Relaxed structures: LiLa2SbO6

One point defect at a time was put into LiLa2SbO6: Li vacancy; La vacancy; H interstitial. The perfect cell has 40 atoms. Its lattice was held, and the atoms relaxed.

LiLa2SbO6 (P21/c), relaxed in r2SCAN:
{"group": "P2_1/c", "cell": {"a": 5.625, "b": 5.734, "c": 9.744, "beta": 125.02}, "sites": [["La", "4e", 0.2383, 0.0453, 0.749], ["Li", "2a", 0, 0, 0], ["O", "4e", 0.1726, 0.1969, 0.4549], ["O", "4e", 0.2567, 0.718, 0.4507], ["O", "4e", 0.349, 0.0264, 0.2598], ["Sb", "2d", 0.5, 0, 0.5]]}

LiLa2SbO6 (P21/c), relaxed in r2SCAN+rVV10:
{"group": "P2_1/c", "cell": {"a": 5.607, "b": 5.681, "c": 9.709, "beta": 125.07}, "sites": [["La", "4e", 0.2394, 0.0416, 0.749], ["Li", "2a", 0, 0, 0], ["O", "4e", 0.1745, 0.2007, 0.4559], ["O", "4e", 0.255, 0.718, 0.453], ["O", "4e", 0.3446, 0.0229, 0.2586], ["Sb", "2d", 0.5, 0, 0.5]]}

A neutral Li vacancy in LiLa2SbO6 (P21/c), 40-atom cell, spin-polarized, relaxed in r2SCAN:
{"group": "P-1", "cell": {"a": 8.032, "b": 8.032, "c": 9.744, "alpha": 113.69, "beta": 113.69, "gamma": 91.1}, "sites": [["La", "2i", 0.1453, 0.6045, 0.2541], ["La", "2i", 0.1651, 0.1048, 0.2571], ["La", "2i", 0.3478, 0.3911, 0.7483], ["La", "2i", 0.359, 0.914, 0.7516], ["Li", "1g", 0, 0.5, 0.5], ["Li", "2i", 0.2461, 0.2515, 0.0013], ["O", "2i", 0.0174, 0.2354, 0.0599], ["O", "2i", 0.0266, 0.7392, 0.456], ["O", "2i", 0.0838, 0.0674, 0.7414], ["O", "2i", 0.1818, 0.4839, 0.9459], ["O", "2i", 0.1919, 0.6609, 0.7545], ["O", "2i", 0.2404, 0.4284, 0.4584], ["O", "2i", 0.2584, 0.07, 0.5479], ["O", "2i", 0.3053, 0.832, 0.2276], ["O", "2i", 0.3152, 0.011, 0.0418], ["O", "2i", 0.4066, 0.4431, 0.2599], ["O", "2i", 0.4753, 0.7577, 0.5537], ["O", "2i", 0.4893, 0.2718, 0.9536], ["Sb", "1b", 0, 0, 0.5], ["Sb", "1h", 0.5, 0.5, 0.5], ["Sb", "2i", 0.2451, 0.7466, 0.9906]]}

A neutral Li vacancy in LiLa2SbO6 (P21/c), 40-atom cell, spin-polarized, relaxed in PBEsol:
{"group": "P-1", "cell": {"a": 8.008, "b": 8.008, "c": 9.681, "alpha": 113.56, "beta": 113.56, "gamma": 91.47}, "sites": [["La", "2i", 0.147, 0.6014, 0.254], ["La", "2i", 0.1679, 0.1042, 0.2576], ["La", "2i", 0.3449, 0.3927, 0.7483], ["La", "2i", 0.3584, 0.9164, 0.7509], ["Li", "1g", 0, 0.5, 0.5], ["Li", "2i", 0.2464, 0.2511, 0.0011], ["O", "2i", 0.0197, 0.2355, 0.0626], ["O", "2i", 0.0266, 0.7369, 0.4535], ["O", "2i", 0.0847, 0.0646, 0.7431], ["O", "2i", 0.1789, 0.4818, 0.9444], ["O", "2i", 0.1947, 0.6612, 0.7531], ["O", "2i", 0.2381, 0.426, 0.4572], ["O", "2i", 0.2604, 0.0724, 0.5486], ["O", "2i", 0.304, 0.8325, 0.2296], ["O", "2i", 0.3182, 0.0134, 0.0437], ["O", "2i", 0.4064, 0.4445, 0.2579], ["O", "2i", 0.4752, 0.7595, 0.5549], ["O", "2i", 0.4875, 0.2724, 0.9513], ["Sb", "1b", 0, 0, 0.5], ["Sb", "1h", 0.5, 0.5, 0.5], ["Sb", "2i", 0.2449, 0.7469, 0.9907]]}

A neutral Li vacancy in LiLa2SbO6 (P21/c), 40-atom cell, spin-polarized, relaxed in r2SCAN+rVV10:
{"group": "P-1", "cell": {"a": 7.982, "b": 7.982, "c": 9.709, "alpha": 113.81, "beta": 113.81, "gamma": 90.75}, "sites": [["La", "2i", 0.1442, 0.6063, 0.2538], ["La", "2i", 0.163, 0.1057, 0.2569], ["La", "2i", 0.351, 0.3892, 0.7482], ["La", "2i", 0.3604, 0.9105, 0.751], ["Li", "1g", 0, 0.5, 0.5], ["Li", "2i", 0.2472, 0.2513, 0.0012], ["O", "2i", 0.0178, 0.2362, 0.0572], ["O", "2i", 0.0245, 0.7379, 0.4573], ["O", "2i", 0.0843, 0.0706, 0.7425], ["O", "2i", 0.1851, 0.4829, 0.9476], ["O", "2i", 0.1888, 0.6601, 0.7536], ["O", "2i", 0.2388, 0.4315, 0.4585], ["O", "2i", 0.2597, 0.0661, 0.5465], ["O", "2i", 0.311, 0.8323, 0.2299], ["O", "2i", 0.3124, 0.012, 0.0413], ["O", "2i", 0.4066, 0.4382, 0.2583], ["O", "2i", 0.4764, 0.759, 0.5502], ["O", "2i", 0.4878, 0.2706, 0.9556], ["Sb", "1b", 0, 0, 0.5], ["Sb", "1h", 0.5, 0.5, 0.5], ["Sb", "2i", 0.2456, 0.7465, 0.9911]]}

A neutral La vacancy in LiLa2SbO6 (P21/c), 40-atom cell, spin-polarized, relaxed in r2SCAN:
39
Lattice="5.6248 5.7342 0.0017 -5.6248 5.7342 -0.0017 -5.5935 0 7.9787" pbc="T T T"
Sb -2.807 2.967 0.029
Li 0.021 11.405 0.023
O -1.357 1.584 0.219
O -1.83 4.631 0.217
Li -0.008 5.294 0.258
O 3.849 4.471 0.397
O -1.42 7.456 0.549
O -3.266 2.798 1.928
O -3.116 8.399 1.947
La -2.732 5.904 2.049
O 0.476 5.851 2.032
La 2.838 5.984 2.013
La -0.053 8.778 2.029
O -5.122 5.522 2.059
O -1.159 1.573 3.726
O -1.083 7.364 3.723
O -1.532 10.339 3.65
O -1.619 4.661 3.769
Li -2.758 2.94 3.907
Sb 0.04 5.698 3.925
Sb -5.548 5.701 3.956
Li -2.788 8.613 4.002
O -4.03 1.181 4.321
O -4.007 6.86 4.328
O -4.362 9.94 4.338
O -4.489 4.113 4.405
O -6.144 6.06 5.82
La -5.493 8.481 5.816
La -5.581 2.546 5.95
La -2.76 5.464 5.948
O -0.362 5.781 5.903
La -8.49 5.543 5.95
O -2.223 2.967 6.075
O -2.347 8.772 6.07
O -4.35 4.07 7.447
O -9.589 7.035 7.544
O -3.666 6.936 7.692
O -4.472 9.636 7.658
Sb -2.877 2.899 7.936

A neutral La vacancy in LiLa2SbO6 (P21/c), 40-atom cell, spin-polarized, relaxed in PBEsol:
39
Lattice="5.5896 5.7347 0.0062 -5.5896 5.7347 -0.0062 -5.5521 0 7.9311" pbc="T T T"
Sb -2.771 2.919 0.02
Li -5.567 5.737 0.047
Li -0.001 5.468 0.144
O -1.318 1.587 0.212
O -1.82 4.623 0.229
O -1.231 7.463 0.343
O 3.878 4.486 0.443
O -3.271 2.732 1.922
O -3.076 8.406 1.939
O -5.04 5.481 2.036
O 0.483 5.844 2.04
La -2.693 5.984 1.987
La 2.852 6.03 2.004
La -0.06 8.789 1.98
O -1.565 10.313 3.593
O -1.205 1.502 3.693
O -1.687 4.723 3.74
O -1.057 7.386 3.669
Li -2.666 2.936 3.884
Sb -5.543 5.702 3.925
Sb 0.02 5.681 3.935
Li -2.853 8.634 3.92
O -4.007 1.158 4.348
O -3.986 6.866 4.316
O -4.476 4.092 4.382
O -4.403 9.911 4.438
La -8.425 5.486 5.93
La -2.801 5.467 5.935
O -6.056 5.903 5.851
O -0.424 5.852 5.906
La -5.457 8.323 5.916
La -5.509 2.558 5.954
O -2.197 3.021 6.03
O -2.289 8.766 6.004
O -4.276 4.077 7.419
O -9.475 7.008 7.513
O -3.847 7.011 7.544
O -4.4 9.691 7.589
Sb -2.799 2.886 7.928

A neutral La vacancy in LiLa2SbO6 (P21/c), 40-atom cell, spin-polarized, relaxed in r2SCAN+rVV10:
39
Lattice="5.6071 5.6813 -0.0004 -5.6071 5.6813 0.0004 -5.5788 0 7.9467" pbc="T T T"
Sb -2.796 2.93 0.031
Li 0.025 11.303 0.029
O -1.348 1.549 0.221
O -1.799 4.581 0.196
Li -0.002 5.335 0.201
O 3.861 4.424 0.383
O -1.408 7.364 0.524
O -3.24 2.784 1.932
O -3.109 8.342 1.949
O -5.12 5.476 2.046
La -2.726 5.828 2.033
O 0.459 5.824 2.013
La 2.824 5.9 2.01
La -0.043 8.675 2.019
O -1.177 1.558 3.718
O -1.106 7.289 3.718
O -1.523 10.225 3.659
O -1.607 4.59 3.755
Li -2.759 2.902 3.91
Sb 0.036 5.643 3.905
Sb -5.531 5.656 3.943
Li -2.788 8.519 3.99
O -4.031 1.193 4.302
O -3.997 6.82 4.303
O -4.328 9.85 4.297
O -4.455 4.079 4.381
O -6.1 5.988 5.822
La -5.488 8.422 5.802
La -5.57 2.544 5.932
La -2.753 5.436 5.922
La -8.457 5.504 5.929
O -0.35 5.706 5.884
O -2.241 2.916 6.037
O -2.359 8.656 6.037
O -4.332 4.053 7.423
O -9.579 6.961 7.534
O -4.449 9.57 7.635
O -3.695 6.868 7.678
Sb -2.871 2.868 7.905

A neutral H interstitial in LiLa2SbO6 (P21/c), 40-atom cell, spin-polarized, relaxed in r2SCAN:
41
Lattice="5.6248 5.7342 0.0017 -5.6248 5.7342 -0.0017 -5.5935 0 7.9787" pbc="T T T"
O -1.655 4.501 0.338
O 3.881 4.511 0.307
O -1.158 7.513 0.289
O -1.032 1.703 0.36
H 0.995 6.534 0.467
O -3.278 2.729 1.943
La 0.043 3.121 1.946
La -2.677 5.99 1.937
O -3.237 8.42 1.872
La -0.002 8.887 1.926
O -5.036 5.582 2.043
O 0.62 5.61 1.994
La 3.035 6.034 1.996
O -1.019 7.333 3.514
O -1.491 10.315 3.524
O -1.005 1.607 3.552
O -1.511 4.599 3.557
Li -2.775 2.874 3.924
Sb 0.077 5.726 3.901
Li -2.724 8.571 3.946
Sb -5.545 5.719 3.954
O -3.966 1.117 4.295
O -4.476 9.831 4.301
O -4.447 4.123 4.372
O -3.979 6.853 4.374
O -6.161 5.851 5.815
O -0.423 5.852 5.827
La -5.496 2.543 5.918
La -8.496 5.414 5.893
La -2.775 5.419 5.929
O -2.191 8.763 5.922
O -2.261 3.025 5.999
La -5.534 8.328 5.952
O -9.395 6.924 7.545
O -4.386 3.888 7.562
Li -5.728 5.391 7.602
O -4.172 6.67 7.577
O -4.381 9.736 7.553
Sb -8.312 2.879 7.94
Li -11.131 5.748 7.934
Sb -8.372 8.58 7.926

A neutral H interstitial in LiLa2SbO6 (P21/c), 40-atom cell, spin-polarized, relaxed in PBEsol:
41
Lattice="5.5896 5.7347 0.0062 -5.5896 5.7347 -0.0062 -5.5521 0 7.9311" pbc="T T T"
O 3.856 4.521 0.317
O -1.13 7.51 0.288
O -1.034 1.689 0.37
O -1.645 4.518 0.365
H 1.032 6.531 0.5
La 0.03 3.15 1.92
O 0.645 5.614 1.948
La -2.656 6.019 1.923
O -3.233 8.413 1.868
La -0.014 8.907 1.911
O -3.294 2.691 1.952
O -4.991 5.562 2.014
La 3.043 6.051 1.994
O -0.984 1.626 3.515
O -1.51 4.604 3.507
O -1.006 7.348 3.474
O -1.496 10.318 3.511
Li -2.758 2.865 3.904
Sb -5.502 5.719 3.933
Sb 0.084 5.731 3.867
Li -2.711 8.571 3.917
O -3.915 1.107 4.287
O -4.448 9.817 4.269
O -4.416 4.11 4.371
O -3.924 6.848 4.356
O -6.134 5.885 5.798
O -0.434 5.859 5.798
La -5.458 2.519 5.884
O -2.225 3.038 5.947
La -8.448 5.384 5.857
La -2.761 5.398 5.895
La -5.49 8.315 5.904
O -2.168 8.753 5.875
O -4.369 3.891 7.505
O -4.08 6.692 7.547
O -9.335 6.914 7.476
O -4.387 9.738 7.489
Li -5.695 5.419 7.578
Sb -8.27 2.878 7.898
Li -11.068 5.734 7.873
Sb -8.313 8.579 7.871

A neutral H interstitial in LiLa2SbO6 (P21/c), 40-atom cell, spin-polarized, relaxed in r2SCAN+rVV10:
41
Lattice="5.6071 5.6813 -0.0004 -5.6071 5.6813 0.0004 -5.5788 0 7.9467" pbc="T T T"
O -1.015 1.677 0.348
O -1.643 4.458 0.327
O 3.891 4.473 0.289
O -1.155 7.418 0.282
H 0.978 6.495 0.466
O -3.256 2.72 1.948
La 0.049 3.075 1.937
La -2.679 5.915 1.932
O -3.21 8.363 1.873
La 0 8.79 1.92
O -5.042 5.548 2.024
O 0.595 5.583 1.97
La 3.015 5.96 1.988
O -1.038 7.265 3.521
O -1.488 10.2 3.518
O -1.025 1.594 3.553
O -1.503 4.539 3.555
Li -2.76 2.846 3.912
Sb -5.532 5.665 3.938
Sb 0.077 5.674 3.885
Li -2.719 8.492 3.924
O -3.957 1.126 4.27
O -4.419 4.082 4.336
O -3.974 6.809 4.343
O -4.442 9.737 4.263
O -6.128 5.776 5.801
O -0.404 5.776 5.814
La -5.483 2.534 5.898
La -8.465 5.376 5.875
La -2.761 5.389 5.897
La -5.523 8.271 5.925
O -2.207 8.656 5.893
O -2.272 2.982 5.968
O -4.365 3.875 7.537
O -4.173 6.629 7.542
O -9.386 6.856 7.529
O -4.361 9.65 7.531
Li -5.711 5.349 7.589
Sb -8.288 2.839 7.909
Li -11.097 5.692 7.905
Sb -8.345 8.499 7.895
